Relaxed structures from a DFT study of Li on Ga's site in ZnInGaO4 (R3m)

They can include metastable forms and reference structures, such as a clean host or a free molecule. Learned potentials proposed many of the starting structures, and made any amorphous part.

A periodic cell (9 Ga, 9 In, 36 O and 9 Zn atoms), relaxed in r2SCAN:
63
Lattice="-4.966 -8.6013 0 4.966 -8.6013 0 -1.6553 -4.7785 8.5883" pbc="T T T"
O 0 -15.291 0.555
O -1.655 -12.424 0.555
O 1.655 -12.424 0.555
O -3.311 -9.557 0.555
O 0 -9.557 0.555
O 3.311 -9.557 0.555
O -1.655 -6.69 0.555
O 1.655 -6.69 0.555
O 0 -3.823 0.555
O 0 -17.203 2.508
Ga 0 -15.291 2.524
O -1.655 -14.336 2.508
O 1.655 -14.336 2.508
Ga -1.655 -12.424 2.524
Ga 1.655 -12.424 2.524
O -3.311 -11.468 2.508
O 0 -11.468 2.508
O 3.311 -11.468 2.508
Ga -3.311 -9.557 2.524
Ga 0 -9.557 2.524
Ga 3.311 -9.557 2.524
O -1.655 -8.601 2.508
O 1.655 -8.601 2.508
Ga -1.655 -6.69 2.524
Ga 1.655 -6.69 2.524
O 0 -5.734 2.508
Ga 0 -3.823 2.524
O -1.655 -18.158 4.475
O -3.311 -15.291 4.475
O 0 -15.291 4.475
O -4.966 -12.424 4.475
O -1.655 -12.424 4.475
O 1.655 -12.424 4.475
O -3.311 -9.557 4.475
O 0 -9.557 4.475
O -1.655 -6.69 4.475
In 0 -17.203 5.547
In -1.655 -14.336 5.547
In 1.655 -14.336 5.547
In -3.311 -11.468 5.547
In 0 -11.468 5.547
In 3.311 -11.468 5.547
In -1.655 -8.601 5.547
In 1.655 -8.601 5.547
In 0 -5.734 5.547
O -1.655 -16.247 6.608
O -3.311 -13.38 6.608
O 0 -13.38 6.608
O -4.966 -10.513 6.608
O -1.655 -10.513 6.608
O 1.655 -10.513 6.608
O -3.311 -7.646 6.608
O 0 -7.646 6.608
O -1.655 -4.778 6.608
Zn -1.655 -16.247 8.578
Zn -3.311 -13.38 8.578
Zn 0 -13.38 8.578
Zn -4.966 -10.513 8.578
Zn -1.655 -10.513 8.578
Zn 1.655 -10.513 8.578
Zn -3.311 -7.646 8.578
Zn 0 -7.646 8.578
Zn -1.655 -4.779 8.578

A periodic cell (8 Ga, 9 In, 1 Li, 36 O and 9 Zn atoms, charge -2), relaxed in r2SCAN:
63
Lattice="-4.966 -8.6013 0 4.966 -8.6013 0 -1.6553 -4.7785 8.5883" pbc="T T T"
Zn 1.637 -14.306 0.078
Zn 0.013 -11.473 0.089
Zn 3.279 -11.46 0.072
O 1.65 -12.416 0.36
O -0.043 -15.295 0.538
O -1.694 -12.433 0.541
O -0.009 -9.514 0.542
O 3.298 -9.514 0.537
O -1.633 -6.698 0.524
O 0.017 -3.832 0.525
O -3.316 -9.55 0.553
O 1.65 -6.682 0.558
O -0.002 -17.197 2.489
Ga 0.024 -15.278 2.533
O 1.65 -14.397 2.458
O -1.653 -14.329 2.526
Ga -1.637 -12.401 2.522
Li 1.654 -12.413 2.518
O -3.316 -11.455 2.512
O -0.06 -11.429 2.477
O 3.363 -11.424 2.469
Ga -0.007 -9.577 2.523
Ga 3.316 -9.575 2.533
Ga -3.322 -9.546 2.539
O -1.665 -8.596 2.515
O 1.656 -8.598 2.524
Ga -1.688 -6.669 2.513
Ga 1.653 -6.683 2.524
O -0.004 -5.726 2.504
Ga -0.031 -3.797 2.514
O -1.64 -18.12 4.505
O -3.322 -15.281 4.477
O -0.02 -15.318 4.504
O -4.952 -12.43 4.476
O -1.686 -12.427 4.487
O 1.66 -12.424 4.541
O -3.334 -9.542 4.5
O -0.008 -9.524 4.487
O -1.641 -6.693 4.476
In 1.652 -14.306 5.507
In 0.02 -11.477 5.479
In 3.289 -11.475 5.504
In -0.011 -5.723 5.541
In -1.662 -14.332 5.553
In -3.326 -11.462 5.56
In -1.666 -8.587 5.555
In 1.653 -8.589 5.556
In -0.01 -17.193 5.676
O -1.705 -16.212 6.641
O -3.324 -13.38 6.61
O -0.031 -13.373 6.611
O -4.987 -10.552 6.622
O -1.644 -10.515 6.589
O 1.638 -10.483 6.609
O -3.284 -7.601 6.62
O -0.006 -7.628 6.61
O -1.638 -4.785 6.618
Zn -3.322 -13.376 8.579
Zn -0.007 -13.372 8.569
Zn 3.301 -13.368 8.58
Zn -1.657 -10.507 8.562
Zn 1.648 -10.505 8.567
Zn -0.008 -7.633 8.579

A periodic cell (8 Ga, 9 In, 1 Li, 36 O and 9 Zn atoms), relaxed in r2SCAN:
63
Lattice="-4.966 -8.6013 0 4.966 -8.6013 0 -1.6553 -4.7785 8.5883" pbc="T T T"
Zn -0.151 -11.37 0.113
Zn -3.309 -5.897 0.114
O -0.075 -15.304 0.518
O -1.724 -12.454 0.523
O -0.014 -9.477 0.521
O 3.343 -9.492 0.542
O -1.587 -6.702 0.525
O 0.073 -3.811 0.535
O -3.294 -9.549 0.553
O 1.618 -6.684 0.56
O 2.385 -11.995 1.16
O 1.614 -14.407 2.332
O -0.081 -11.459 2.316
O 3.172 -11.544 2.378
O -0.016 -17.215 2.507
Ga -0.016 -15.293 2.526
O -1.673 -14.336 2.498
Ga -1.67 -12.418 2.526
O -3.335 -11.464 2.524
Ga -3.319 -9.557 2.526
Ga -0.016 -9.592 2.509
Ga 3.275 -9.544 2.495
O -1.667 -8.6 2.537
O 1.637 -8.602 2.493
Ga -1.695 -6.673 2.504
Ga 1.646 -6.691 2.522
Ga -0.008 -3.842 2.486
O -0.008 -5.733 2.55
Li 1.461 -12.53 2.754
O -1.658 -18.212 4.45
O -5.039 -12.348 4.442
O -1.692 -6.67 4.446
O -3.297 -15.314 4.486
O -0.038 -15.307 4.482
O -1.675 -12.427 4.477
O -3.352 -9.562 4.482
O 0.007 -9.581 4.452
O 1.631 -12.415 4.595
In -0.028 -17.212 5.547
In 1.63 -14.303 5.512
In -3.338 -11.455 5.538
In -0.01 -11.479 5.546
In -1.654 -8.604 5.456
In -0.027 -5.724 5.474
In -1.671 -14.338 5.57
In 3.256 -11.478 5.622
In 1.644 -8.613 5.552
O -3.309 -7.635 6.54
O -3.362 -13.369 6.569
O -0.043 -13.4 6.629
O -1.673 -10.49 6.575
O 1.62 -10.471 6.632
O -0.028 -7.63 6.56
O -1.632 -4.813 6.619
O -1.645 -16.277 6.712
O -4.989 -10.477 6.72
Zn -3.046 -7.483 8.393
Zn -4.942 -16.215 8.521
Zn -3.322 -13.364 8.537
Zn -1.642 -10.486 8.531
Zn -6.589 -13.366 8.571
Zn 0.004 -13.36 8.581
Zn 1.601 -10.518 8.584

A periodic cell (8 Ga, 9 In, 1 Li, 36 O and 9 Zn atoms, atomic moments summing to 1.8 μB), relaxed in r2SCAN:
63
Lattice="-4.966 -8.6013 0 4.966 -8.6013 0 -1.6553 -4.7785 8.5883" pbc="T T T"
Zn 1.654 -14.326 0.111
Zn -0.001 -11.449 0.106
Zn 3.308 -11.45 0.111
O 1.658 -12.412 0.309
O -0.025 -15.306 0.531
O -1.688 -12.44 0.525
O -0.005 -9.511 0.526
O 3.315 -9.516 0.526
O -1.625 -6.703 0.531
O 0.029 -3.844 0.526
O -3.298 -9.567 0.552
O 1.656 -6.687 0.559
O 3.343 -11.439 2.344
O 1.644 -14.394 2.361
O -0.045 -11.446 2.351
O 0.003 -17.208 2.478
O -1.645 -14.342 2.506
Ga -1.648 -12.421 2.521
Li 1.645 -12.427 2.523
O -3.31 -11.467 2.516
Ga -3.311 -9.559 2.541
Ga 0 -9.57 2.522
Ga 3.318 -9.559 2.541
O -1.657 -8.608 2.517
O 1.663 -8.609 2.503
Ga -1.664 -6.694 2.521
Ga 1.66 -6.694 2.527
O 0.001 -5.741 2.526
Ga -0.004 -3.82 2.507
Ga 0.004 -15.303 2.552
O -1.628 -18.166 4.498
O -3.297 -15.304 4.478
O 0.012 -15.325 4.509
O -4.987 -12.403 4.459
O -1.647 -12.427 4.465
O 1.669 -12.44 4.527
O 0.006 -9.573 4.467
O -3.34 -9.544 4.509
O -1.688 -6.695 4.472
In -3.316 -11.471 5.545
In 0.021 -11.487 5.524
In -0.007 -5.733 5.513
In -1.653 -14.338 5.553
In 1.654 -14.317 5.572
In 3.293 -11.487 5.567
In -1.659 -8.607 5.551
In 1.657 -8.61 5.553
In 0.001 -17.213 5.685
O -3.322 -13.381 6.582
O -0.023 -13.382 6.619
O -1.646 -10.525 6.586
O 1.649 -10.501 6.623
O -0.005 -7.642 6.582
O -1.626 -4.798 6.622
O -1.684 -16.235 6.675
O -4.974 -10.561 6.679
O -3.284 -7.624 6.686
Zn -6.598 -13.386 8.584
Zn -3.327 -13.379 8.551
Zn -0.003 -13.363 8.576
Zn -1.645 -10.517 8.552
Zn 1.648 -10.511 8.585
Zn -0.004 -7.638 8.552

A periodic cell (8 Ga, 9 In, 1 Li, 36 O and 9 Zn atoms, charge +2), relaxed in r2SCAN:
63
Lattice="-4.966 -8.6013 0 4.966 -8.6013 0 -1.6553 -4.7785 8.5883" pbc="T T T"
Zn -1.648 -14.272 0.033
Zn -0.091 -11.398 0.087
Zn -4.965 -8.618 0.073
Zn 1.647 -8.582 0.052
O 1.808 -12.662 0.469
O -1.74 -12.385 0.54
O -0.017 -9.475 0.527
O 1.682 -6.66 0.547
O 0.052 -15.248 0.57
O -3.291 -9.548 0.584
O -1.639 -6.698 0.587
O 3.308 -9.712 0.735
O -0.047 -3.758 0.676
O 2.359 -12.899 1.789
O -0.049 -11.393 2.294
O 0.034 -17.096 2.474
Ga -0.019 -15.188 2.497
O -1.648 -14.268 2.473
O 1.763 -14.101 2.501
Ga -1.617 -12.352 2.524
Ga -3.283 -9.517 2.521
Ga -0.008 -9.549 2.528
O 1.627 -8.529 2.485
Ga -1.579 -6.695 2.532
Ga 1.704 -6.653 2.531
O 0.062 -5.769 2.511
Ga 0.183 -3.92 2.533
O -3.272 -11.434 2.61
Ga 3.31 -9.299 2.568
O -1.638 -8.573 2.563
Li 1.205 -12.309 3.091
O -1.641 -18.21 4.389
O 0.08 -15.206 4.408
O -0.137 -3.766 4.363
O -3.253 -15.264 4.495
O -1.575 -12.392 4.489
O 0.041 -9.561 4.483
O -3.322 -9.499 4.45
O -1.673 -6.624 4.453
O 1.661 -12.351 4.731
In -3.286 -11.429 5.425
In 0.021 -17.156 5.496
In -1.638 -8.574 5.472
In -0.006 -5.707 5.535
In -1.625 -14.294 5.585
In 1.681 -14.267 5.609
In 1.657 -8.561 5.576
In 3.282 -11.452 5.654
In 0.012 -11.42 5.704
O -3.347 -13.301 6.548
O -4.944 -10.499 6.506
O -1.589 -16.25 6.648
O -1.687 -10.446 6.627
O -3.302 -7.611 6.571
O -0.032 -7.607 6.59
O -0.005 -13.396 6.695
O 1.693 -10.394 6.679
O -1.602 -4.778 6.711
Zn -4.911 -10.778 8.379
Zn -3.311 -13.374 8.523
Zn -3.229 -7.634 8.453
Zn -0.022 -7.603 8.538
Zn -1.645 -10.51 8.581

A periodic cell (8 Ga, 9 In, 1 Li, 36 O and 9 Zn atoms, charge -1, atomic moments summing to 0.9 μB), relaxed in r2SCAN:
63
Lattice="-4.966 -8.6013 0 4.966 -8.6013 0 -1.6553 -4.7785 8.5883" pbc="T T T"
Zn 1.625 -14.319 0.109
Zn -0.017 -11.451 0.113
Zn 3.283 -11.444 0.103
O 1.636 -12.41 0.311
O -0.044 -15.303 0.536
O -1.704 -12.434 0.531
O -0.012 -9.503 0.53
O 3.303 -9.51 0.535
O -1.635 -6.693 0.525
O 0.012 -3.832 0.526
O -3.305 -9.557 0.553
O 1.643 -6.678 0.56
O 1.642 -14.381 2.392
O -0.041 -11.438 2.384
O 3.346 -11.427 2.403
O 0 -17.198 2.487
Ga 0.013 -15.285 2.544
O -1.651 -14.332 2.513
Ga -1.641 -12.405 2.519
O -3.314 -11.458 2.517
Ga -0.003 -9.569 2.518
Ga 3.316 -9.564 2.543
Ga -3.317 -9.549 2.538
O -1.662 -8.596 2.519
O 1.659 -8.598 2.513
Ga -1.681 -6.672 2.513
Ga 1.652 -6.682 2.525
O -0.005 -5.725 2.521
Ga -0.024 -3.799 2.513
Li 1.651 -12.415 2.566
O -1.637 -18.138 4.508
O -3.306 -15.29 4.478
O -0.002 -15.314 4.507
O -4.973 -12.408 4.471
O -1.66 -12.419 4.472
O -3.338 -9.538 4.502
O -0.003 -9.549 4.471
O -1.672 -6.686 4.468
O 1.665 -12.428 4.552
In 0.023 -11.476 5.514
In 3.289 -11.477 5.549
In -1.668 -8.589 5.548
In -0.012 -5.726 5.52
In -1.656 -14.332 5.553
In 1.654 -14.307 5.552
In -3.324 -11.457 5.551
In 1.652 -8.595 5.556
In -0.001 -17.2 5.68
O -3.323 -13.376 6.589
O -0.031 -13.375 6.62
O -1.646 -10.513 6.586
O 1.641 -10.482 6.62
O -0.009 -7.631 6.59
O -1.626 -4.792 6.626
O -1.691 -16.223 6.671
O -4.984 -10.547 6.662
O -3.287 -7.607 6.659
Zn -6.616 -13.378 8.586
Zn -3.327 -13.367 8.56
Zn -0.01 -13.358 8.578
Zn -1.658 -10.506 8.557
Zn 1.637 -10.505 8.579
Zn -0.016 -7.634 8.562

A periodic cell (8 Ga, 9 In, 1 Li, 36 O and 9 Zn atoms, charge +1, atomic moments summing to 0.9 μB), relaxed in r2SCAN:
63
Lattice="-4.966 -8.6013 0 4.966 -8.6013 0 -1.6553 -4.7785 8.5883" pbc="T T T"
Zn 1.668 -8.587 0.01
Zn 3.258 -5.743 0.002
Zn -0.201 -11.354 0.101
Zn -3.312 -5.924 0.113
O -0.091 -15.317 0.514
O -1.755 -12.459 0.509
O -0.016 -9.477 0.519
O -1.581 -6.71 0.527
O 0.056 -3.813 0.549
O -3.298 -9.559 0.551
O 3.351 -9.514 0.556
O 1.625 -6.685 0.556
O 2.423 -11.953 1.215
O 1.605 -14.41 2.288
O -0.102 -11.474 2.252
O 3.181 -11.541 2.42
O -0.016 -17.212 2.502
Ga -0.026 -15.299 2.537
O -1.676 -14.337 2.487
Ga -1.693 -12.43 2.544
O -3.337 -11.467 2.522
Ga -3.324 -9.56 2.532
Ga -0.02 -9.588 2.506
Ga 3.281 -9.532 2.526
O -1.672 -8.605 2.539
O 1.639 -8.607 2.475
Ga -1.692 -6.679 2.503
Ga 1.643 -6.696 2.529
O -0.006 -5.737 2.547
Ga 0.003 -3.851 2.519
Li 1.438 -12.542 2.761
O 0.009 -9.602 4.439
O -1.706 -6.665 4.439
O -1.655 -18.202 4.468
O -3.294 -15.32 4.487
O -0.032 -15.304 4.487
O -5.038 -12.35 4.458
O -1.663 -12.424 4.479
O -3.362 -9.566 4.486
O 1.621 -12.413 4.592
In -1.659 -8.608 5.441
In 1.629 -14.308 5.529
In -0.027 -5.727 5.476
In -0.027 -17.211 5.568
In -1.67 -14.337 5.577
In -3.335 -11.455 5.555
In -0.017 -11.477 5.58
In 3.26 -11.476 5.631
In 1.639 -8.615 5.554
O -3.361 -13.374 6.571
O -0.035 -13.403 6.643
O -1.674 -10.481 6.583
O 1.623 -10.472 6.64
O -3.307 -7.639 6.556
O -0.038 -7.637 6.556
O -1.64 -4.812 6.623
O -1.656 -16.273 6.728
O -4.991 -10.48 6.737
Zn -3.041 -7.486 8.4
Zn -3.327 -13.367 8.532
Zn -1.64 -10.492 8.537
Zn -0.005 -7.613 8.512
Zn -6.589 -13.376 8.573

A periodic cell (8 Ga, 9 In, 1 Li, 36 O and 9 Zn atoms, charge +1, atomic moments summing to 0.9 μB), relaxed in r2SCAN:
63
Lattice="-4.966 -8.6013 0 4.966 -8.6013 0 -1.6553 -4.7785 8.5883" pbc="T T T"
Zn -4.953 -8.609 0.011
Zn -3.325 -5.89 0.132
Zn -1.515 -2.772 0.126
O -0.082 -15.308 0.509
O -1.736 -12.402 0.52
O -3.294 -9.569 0.534
O -0.063 -9.499 0.523
O 3.283 -9.476 0.509
O -1.583 -6.712 0.501
O 1.649 -6.69 0.531
O 0.061 -3.876 0.498
O 0.921 -12.003 1.098
O 1.694 -14.41 2.248
O 3.399 -11.464 2.244
O 0.177 -11.575 2.334
O 0.015 -17.211 2.455
Ga 0.037 -15.294 2.515
O -1.635 -14.351 2.497
Ga -1.646 -12.45 2.461
O -3.295 -11.467 2.513
Ga -3.299 -9.563 2.523
Ga 0.024 -9.553 2.464
Ga 3.331 -9.588 2.515
O -1.648 -8.613 2.512
O 1.677 -8.615 2.502
Ga -1.643 -6.706 2.531
Ga 1.66 -6.696 2.484
O 0.001 -5.734 2.521
Ga 0.022 -3.823 2.531
Li 1.838 -12.518 2.777
O -3.304 -15.295 4.42
O -1.582 -12.376 4.383
O -0.006 -9.648 4.386
O -1.605 -18.219 4.455
O 0.077 -15.304 4.455
O -4.973 -12.378 4.482
O -3.331 -9.545 4.496
O -1.699 -6.703 4.482
O 1.72 -12.457 4.61
In -1.633 -14.317 5.413
In 1.651 -8.629 5.412
In -3.291 -11.46 5.528
In 0.054 -11.503 5.549
In -1.653 -8.62 5.526
In 0.006 -5.737 5.485
In 0.008 -17.207 5.566
In 1.668 -14.33 5.631
In 3.315 -11.48 5.637
O -1.679 -16.232 6.496
O -3.285 -13.382 6.531
O 0.015 -7.666 6.529
O -0.056 -13.41 6.603
O -1.628 -10.526 6.562
O 1.651 -10.447 6.606
O -1.584 -4.819 6.649
O -4.959 -10.481 6.753
O -3.333 -7.666 6.75
Zn -1.94 -16.079 8.346
Zn -3.353 -13.36 8.491
Zn -1.632 -10.527 8.52
Zn -0.032 -7.62 8.49
Zn -0.043 -13.372 8.551
Zn 1.626 -10.483 8.555

A periodic cell (8 Ga, 9 In, 1 Li, 36 O and 9 Zn atoms, charge +1, atomic moments summing to 0.9 μB), relaxed in r2SCAN:
63
Lattice="-4.966 -8.6013 0 4.966 -8.6013 0 -1.6553 -4.7785 8.5883" pbc="T T T"
Zn 4.91 -8.686 0.031
Zn -0.016 -5.711 0.038
Zn 1.628 -14.37 0.133
Zn -0.066 -11.467 0.084
O 1.594 -12.446 0.312
O -0.067 -15.361 0.499
O -1.753 -12.46 0.5
O -3.322 -9.574 0.55
O 0.015 -9.51 0.498
O -1.636 -6.723 0.533
O 1.639 -6.715 0.546
O 3.271 -9.677 0.653
O -0.114 -3.779 0.671
Li 1.472 -12.514 2.242
O -0.089 -11.446 2.326
O 1.621 -14.418 2.351
O -0.032 -17.237 2.494
Ga -0.021 -15.326 2.504
O -1.659 -14.34 2.509
Ga -1.676 -12.424 2.496
O -3.34 -11.487 2.537
Ga -3.326 -9.573 2.534
Ga -0.01 -9.578 2.488
O -1.665 -8.623 2.537
O 1.64 -8.605 2.54
Ga -1.674 -6.707 2.49
Ga 1.656 -6.701 2.529
O 0.001 -5.757 2.512
Ga 3.263 -9.563 2.625
Ga -0.02 -3.867 2.62
O 3.094 -11.598 2.774
O 2.291 -12.051 3.978
O -1.651 -6.656 4.445
O -3.292 -15.288 4.488
O 0.045 -15.272 4.475
O -4.919 -12.41 4.538
O -1.58 -12.395 4.475
O -3.328 -9.558 4.497
O 0.021 -9.585 4.464
O -1.598 -18.119 4.553
In 1.708 -14.387 5.53
In -1.624 -14.321 5.529
In -1.648 -8.593 5.488
In 0.026 -17.181 5.645
In -3.27 -11.452 5.578
In -0.036 -11.392 5.595
In 1.666 -8.585 5.559
In 0.022 -5.733 5.56
In 3.418 -11.419 5.712
O 0.14 -13.315 6.522
O -3.272 -13.375 6.592
O 1.655 -10.552 6.576
O -1.648 -10.459 6.647
O -3.258 -7.63 6.6
O -0.022 -7.65 6.602
O -1.698 -4.78 6.602
O -1.657 -16.203 6.658
O -4.897 -10.502 6.723
Zn 1.575 -16.301 8.551
Zn -3.326 -13.397 8.562
Zn 0.031 -13.394 8.566
Zn 1.619 -10.535 8.573
Zn -0.088 -7.66 8.586

A periodic cell (8 Ga, 9 In, 1 Li, 36 O and 9 Zn atoms, atomic moments summing to 1.8 μB), relaxed in r2SCAN:
63
Lattice="-4.966 -8.6013 0 4.966 -8.6013 0 -1.6553 -4.7785 8.5883" pbc="T T T"
Zn -4.955 -8.591 0.023
Zn 1.639 -8.565 0.004
Zn 3.288 -5.711 0.013
Zn 1.635 -14.307 0.134
Zn -0.021 -11.429 0.125
Zn 3.296 -11.426 0.136
O 1.644 -12.392 0.253
O -0.039 -15.285 0.546
O -1.707 -12.417 0.54
O -0.022 -9.488 0.539
O 3.301 -9.495 0.547
O -1.635 -6.685 0.543
O 0.021 -3.82 0.542
O -3.302 -9.548 0.574
O 1.638 -6.664 0.569
O -0.042 -11.43 2.346
O 1.634 -14.367 2.357
O 3.329 -11.418 2.353
O -0.007 -17.184 2.487
O -1.656 -14.321 2.516
Ga -1.654 -12.398 2.528
O -3.319 -11.444 2.548
Ga -0.009 -9.55 2.529
O -1.668 -8.586 2.55
O 1.655 -8.588 2.517
Ga -1.672 -6.671 2.528
Ga 1.647 -6.672 2.534
O -0.01 -5.714 2.548
Ga -0.017 -3.793 2.523
Ga -0.006 -15.28 2.573
Li 1.646 -12.397 2.621
Ga -3.323 -9.536 2.562
Ga 3.309 -9.54 2.567
O -1.632 -18.145 4.524
O -3.307 -15.281 4.485
O 0.008 -15.303 4.528
O -5.005 -12.375 4.476
O -1.646 -12.403 4.473
O 0 -9.558 4.473
O -3.361 -9.516 4.532
O -1.707 -6.666 4.48
O 1.659 -12.418 4.555
In 0.015 -11.463 5.548
In -3.325 -11.449 5.547
In -0.019 -5.711 5.52
In -1.664 -14.317 5.562
In 1.647 -14.291 5.6
In 3.278 -11.468 5.596
In -1.668 -8.584 5.55
In 1.646 -8.586 5.561
In -0.011 -17.187 5.726
O -3.332 -13.358 6.586
O -0.039 -13.363 6.636
O -1.659 -10.5 6.593
O 1.639 -10.471 6.641
O -0.017 -7.619 6.587
O -1.629 -4.779 6.647
O -1.704 -16.207 6.693
O -4.984 -10.545 6.705
O -3.285 -7.6 6.709
Zn -3.339 -13.357 8.552
Zn -1.661 -10.492 8.556
Zn -0.017 -7.616 8.555

A periodic cell (8 Ga, 9 In, 1 Li, 36 O and 9 Zn atoms, charge -1, atomic moments summing to 0.9 μB), relaxed in r2SCAN:
63
Lattice="-4.966 -8.6013 0 4.966 -8.6013 0 -1.6553 -4.7785 8.5883" pbc="T T T"
Zn 0.015 -11.448 0.096
Zn -3.296 -5.734 0.089
Zn -1.629 -2.837 0.064
O 1.678 -12.412 0.217
O -0.029 -15.296 0.519
O -1.685 -12.431 0.515
O -3.301 -9.563 0.539
O -0.005 -9.508 0.515
O 3.306 -9.511 0.518
O -1.613 -6.706 0.511
O 1.659 -6.685 0.546
O 0.036 -3.846 0.507
O 1.66 -14.408 2.384
O -0.052 -11.432 2.38
O 3.344 -11.444 2.357
O 0.004 -17.206 2.475
Ga 0.026 -15.289 2.524
O -1.643 -14.335 2.502
Ga -1.638 -12.406 2.498
O -3.316 -11.464 2.507
Ga -3.313 -9.556 2.526
Ga -0.005 -9.575 2.507
Ga 3.318 -9.572 2.521
O -1.66 -8.603 2.508
O 1.662 -8.607 2.502
Ga -1.671 -6.684 2.507
Ga 1.665 -6.69 2.51
O 0.005 -5.736 2.501
Ga -0.017 -3.813 2.489
Li 1.64 -12.429 2.634
O -4.979 -12.411 4.449
O -1.626 -18.159 4.487
O -3.295 -15.297 4.465
O 0.002 -15.319 4.49
O -1.654 -12.428 4.455
O 0.01 -9.555 4.461
O -3.326 -9.548 4.49
O -1.648 -6.689 4.459
O 1.671 -12.429 4.566
In -1.644 -14.334 5.533
In 1.664 -14.318 5.537
In -3.307 -11.469 5.52
In 0.021 -11.481 5.502
In -1.651 -8.598 5.527
In 1.665 -8.607 5.536
In -0.002 -5.73 5.51
In 3.296 -11.482 5.554
In 0.014 -17.202 5.658
O -1.675 -16.232 6.649
O -3.316 -13.379 6.573
O -0.028 -13.384 6.605
O -4.962 -10.552 6.638
O -1.642 -10.519 6.574
O 1.648 -10.481 6.611
O -3.266 -7.615 6.62
O 0.008 -7.637 6.576
O -1.613 -4.798 6.617
Zn -3.323 -13.38 8.541
Zn -1.636 -10.517 8.536
Zn 0.002 -7.638 8.541
Zn -6.611 -13.372 8.576
Zn 0.001 -13.362 8.555
Zn 1.656 -10.506 8.567

A periodic cell (8 Ga, 9 In, 1 Li, 36 O and 9 Zn atoms, charge -2), relaxed in r2SCAN:
63
Lattice="-4.966 -8.6013 0 4.966 -8.6013 0 -1.6553 -4.7785 8.5883" pbc="T T T"
Zn 1.624 -14.341 0.072
Zn -0.012 -11.493 0.082
Zn 3.273 -11.483 0.074
O 1.633 -12.442 0.218
O -0.058 -15.321 0.53
O -1.718 -12.457 0.533
O -3.326 -9.579 0.545
O -0.026 -9.533 0.531
O 3.281 -9.535 0.53
O -1.646 -6.726 0.515
O 1.635 -6.71 0.542
O 0.012 -3.856 0.514
O 1.633 -14.408 2.438
O -0.06 -11.463 2.439
O 3.337 -11.457 2.431
O -0.016 -17.222 2.469
Ga 0.01 -15.304 2.529
O -1.666 -14.353 2.515
Ga -1.648 -12.422 2.508
O -3.331 -11.478 2.519
Ga -3.337 -9.569 2.535
Ga -0.022 -9.607 2.508
Ga 3.302 -9.602 2.528
O -1.679 -8.622 2.511
O 1.639 -8.626 2.522
Ga -1.703 -6.692 2.5
Ga 1.64 -6.709 2.506
O -0.019 -5.752 2.483
Ga -0.046 -3.823 2.499
Li 1.638 -12.439 2.59
O -1.645 -18.151 4.497
O -3.34 -15.303 4.455
O -0.028 -15.35 4.5
O -4.978 -12.456 4.458
O -1.687 -12.448 4.472
O 1.645 -12.446 4.545
O -3.354 -9.56 4.497
O -0.024 -9.561 4.471
O -1.654 -6.71 4.458
In -1.679 -14.359 5.532
In 1.642 -14.334 5.502
In -3.34 -11.489 5.532
In 0.006 -11.499 5.49
In 3.274 -11.498 5.51
In -1.679 -8.609 5.535
In 1.639 -8.615 5.527
In -0.023 -5.748 5.529
In -0.025 -17.22 5.723
O -1.74 -16.229 6.626
O -3.337 -13.402 6.592
O -0.047 -13.402 6.601
O -4.997 -10.599 6.611
O -1.662 -10.538 6.579
O 1.624 -10.501 6.605
O -0.018 -7.654 6.588
O -3.279 -7.617 6.61
O -1.648 -4.812 6.613
Zn -3.339 -13.399 8.559
Zn -0.021 -13.4 8.558
Zn 3.287 -13.397 8.577
Zn -1.673 -10.532 8.552
Zn 1.635 -10.528 8.563
Zn -0.022 -7.655 8.554
